Relaxed structures: Zr3ZnIn2

In Zr3ZnIn2, a fraction x of the Zr atoms was replaced by Ti. Every composition used one cell of 12 atoms with 6 of these sites, and the atoms and the lattice relaxed.

Zr3ZnIn2 (P4/mmm), relaxed in BEEF-vdW (VASP):
{"group": "P4/mmm", "cell": {"a": 3.151, "c": 12.81}, "sites": [["In", "2h", 0.5, 0.5, 0.1749], ["Zn", "1d", 0.5, 0.5, 0.5], ["Zr", "1a", 0, 0, 0], ["Zr", "2g", 0, 0, 0.3527]]}

Zr3ZnIn2 (P4/mmm), relaxed in HSE03 (our DFT code):
{"group": "P4/mmm", "cell": {"a": 3.126, "c": 12.762}, "sites": [["In", "2h", 0.5, 0.5, 0.1745], ["Zn", "1d", 0.5, 0.5, 0.5], ["Zr", "1a", 0, 0, 0], ["Zr", "2g", 0, 0, 0.3521]]}

Zr5TiZn2In4 (I4/mmm), relaxed in PBEsol (our DFT code):
{"group": "I4/mmm", "cell": {"a": 4.324, "c": 25.166}, "sites": [["In", "8g", 0, 0.5, 0.0851], ["Ti", "2a", 0, 0, 0], ["Zn", "4d", 0, 0.5, 0.25], ["Zr", "2b", 0, 0, 0.5], ["Zr", "4e", 0, 0, 0.1759], ["Zr", "4e", 0, 0, 0.3251]]}

Zr5TiZn2In4 (I4/mmm), relaxed in BEEF-vdW (VASP):
{"group": "I4/mmm", "cell": {"a": 4.404, "c": 25.634}, "sites": [["In", "8g", 0, 0.5, 0.0852], ["Ti", "2a", 0, 0, 0], ["Zn", "4d", 0, 0.5, 0.25], ["Zr", "2b", 0, 0, 0.5], ["Zr", "4e", 0, 0, 0.1759], ["Zr", "4e", 0, 0, 0.3253]]}

Zr5TiZn2In4 (I4/mmm), relaxed in r2SCAN+SOC (our DFT code):
{"group": "I4/mmm", "cell": {"a": 4.37, "c": 25.411}, "sites": [["In", "8g", 0, 0.5, 0.0851], ["Ti", "2a", 0, 0, 0], ["Zn", "4d", 0, 0.5, 0.25], ["Zr", "2b", 0, 0, 0.5], ["Zr", "4e", 0, 0, 0.1762], ["Zr", "4e", 0, 0, 0.3252]]}

ZrTi2ZnIn2 (I4/mmm), relaxed in PBEsol (our DFT code):
{"group": "I4/mmm", "cell": {"a": 4.203, "c": 24.734}, "sites": [["In", "8g", 0, 0.5, 0.0846], ["Ti", "2a", 0, 0, 0], ["Ti", "2b", 0, 0, 0.5], ["Ti", "4e", 0, 0, 0.1747], ["Zn", "4d", 0, 0.5, 0.25], ["Zr", "4e", 0, 0, 0.3247]]}

ZrTi2ZnIn2 (I4/mmm), relaxed in BEEF-vdW (VASP):
{"group": "I4/mmm", "cell": {"a": 4.276, "c": 25.223}, "sites": [["In", "8g", 0, 0.5, 0.0845], ["Ti", "2a", 0, 0, 0], ["Ti", "2b", 0, 0, 0.5], ["Ti", "4e", 0, 0, 0.1746], ["Zn", "4d", 0, 0.5, 0.25], ["Zr", "4e", 0, 0, 0.3249]]}

ZrTi2ZnIn2 (I4/mmm), relaxed in r2SCAN+SOC (our DFT code):
{"group": "I4/mmm", "cell": {"a": 4.241, "c": 24.972}, "sites": [["In", "8g", 0, 0.5, 0.0845], ["Ti", "2a", 0, 0, 0], ["Ti", "2b", 0, 0, 0.5], ["Ti", "4e", 0, 0, 0.1749], ["Zn", "4d", 0, 0.5, 0.25], ["Zr", "4e", 0, 0, 0.3245]]}

ZrTi2ZnIn2 (I4/mmm), relaxed in HSE06 (our DFT code):
{"group": "I4/mmm", "cell": {"a": 4.23, "c": 25.148}, "sites": [["In", "8g", 0, 0.5, 0.0843], ["Ti", "2a", 0, 0, 0], ["Ti", "2b", 0, 0, 0.5], ["Ti", "4e", 0, 0, 0.1742], ["Zn", "4d", 0, 0.5, 0.25], ["Zr", "4e", 0, 0, 0.3251]]}

ZrTi2ZnIn2 (I4/mmm), relaxed in HSE03 (our DFT code):
{"group": "I4/mmm", "cell": {"a": 4.234, "c": 25.181}, "sites": [["In", "8g", 0, 0.5, 0.0843], ["Ti", "2a", 0, 0, 0], ["Ti", "2b", 0, 0, 0.5], ["Ti", "4e", 0, 0, 0.1741], ["Zn", "4d", 0, 0.5, 0.25], ["Zr", "4e", 0, 0, 0.3251]]}

ZrTi2ZnIn2 (I4/mmm), relaxed in LDA (SIESTA):
{"group": "I4/mmm", "cell": {"a": 4.148, "c": 24.705}, "sites": [["In", "8g", 0, 0.5, 0.0847], ["Ti", "2a", 0, 0, 0], ["Ti", "2b", 0, 0, 0.5], ["Ti", "4e", 0, 0, 0.1746], ["Zn", "4d", 0, 0.5, 0.25], ["Zr", "4e", 0, 0, 0.3244]]}

ZrTi5Zn2In4 (I4mm), relaxed in PBEsol (our DFT code):
{"group": "I4mm", "cell": {"a": 4.169, "c": 24.473}, "sites": [["In", "4b", 0, 0.5, 0.0878], ["In", "4b", 0, 0.5, 0.4156], ["Ti", "2a", 0, 0, 0.0016], ["Ti", "2a", 0, 0, 0.1754], ["Ti", "2a", 0, 0, 0.3228], ["Ti", "2a", 0, 0, 0.5026], ["Ti", "2a", 0, 0, 0.6744], ["Zn", "4b", 0, 0.5, 0.2465], ["Zr", "2a", 0, 0, 0.8234]]}

ZrTi5Zn2In4 (I4mm), relaxed in BEEF-vdW (VASP):
{"group": "I4mm", "cell": {"a": 4.242, "c": 24.946}, "sites": [["In", "4b", 0, 0.5, 0.0878], ["In", "4b", 0, 0.5, 0.4156], ["Ti", "2a", 0, 0, 0.0016], ["Ti", "2a", 0, 0, 0.1751], ["Ti", "2a", 0, 0, 0.323], ["Ti", "2a", 0, 0, 0.5026], ["Ti", "2a", 0, 0, 0.6743], ["Zn", "4b", 0, 0.5, 0.2465], ["Zr", "2a", 0, 0, 0.8236]]}

ZrTi5Zn2In4 (I4mm), relaxed in r2SCAN+SOC (our DFT code):
{"group": "I4mm", "cell": {"a": 4.204, "c": 24.715}, "sites": [["In", "4b", 0, 0.5, 0.0878], ["In", "4b", 0, 0.5, 0.4156], ["Ti", "2a", 0, 0, 0.0015], ["Ti", "2a", 0, 0, 0.1756], ["Ti", "2a", 0, 0, 0.3226], ["Ti", "2a", 0, 0, 0.5026], ["Ti", "2a", 0, 0, 0.6746], ["Zn", "4b", 0, 0.5, 0.2465], ["Zr", "2a", 0, 0, 0.8233]]}

Ti3ZnIn2 (P4/mmm), relaxed in BEEF-vdW (VASP):
{"group": "P4/mmm", "cell": {"a": 2.974, "c": 12.333}, "sites": [["In", "2h", 0.5, 0.5, 0.1754], ["Ti", "1a", 0, 0, 0], ["Ti", "2g", 0, 0, 0.3532], ["Zn", "1d", 0.5, 0.5, 0.5]]}

Ti3ZnIn2 (P4/mmm), relaxed in r2SCAN+SOC (our DFT code):
{"group": "P4/mmm", "cell": {"a": 2.947, "c": 12.217}, "sites": [["In", "2h", 0.5, 0.5, 0.1756], ["Ti", "1a", 0, 0, 0], ["Ti", "2g", 0, 0, 0.3538], ["Zn", "1d", 0.5, 0.5, 0.5]]}

Ti3ZnIn2 (P4/mmm), relaxed in HSE03 (our DFT code):
{"group": "P4/mmm", "cell": {"a": 2.938, "c": 12.357}, "sites": [["In", "2h", 0.5, 0.5, 0.1746], ["Ti", "1a", 0, 0, 0], ["Ti", "2g", 0, 0, 0.3517], ["Zn", "1d", 0.5, 0.5, 0.5]]}
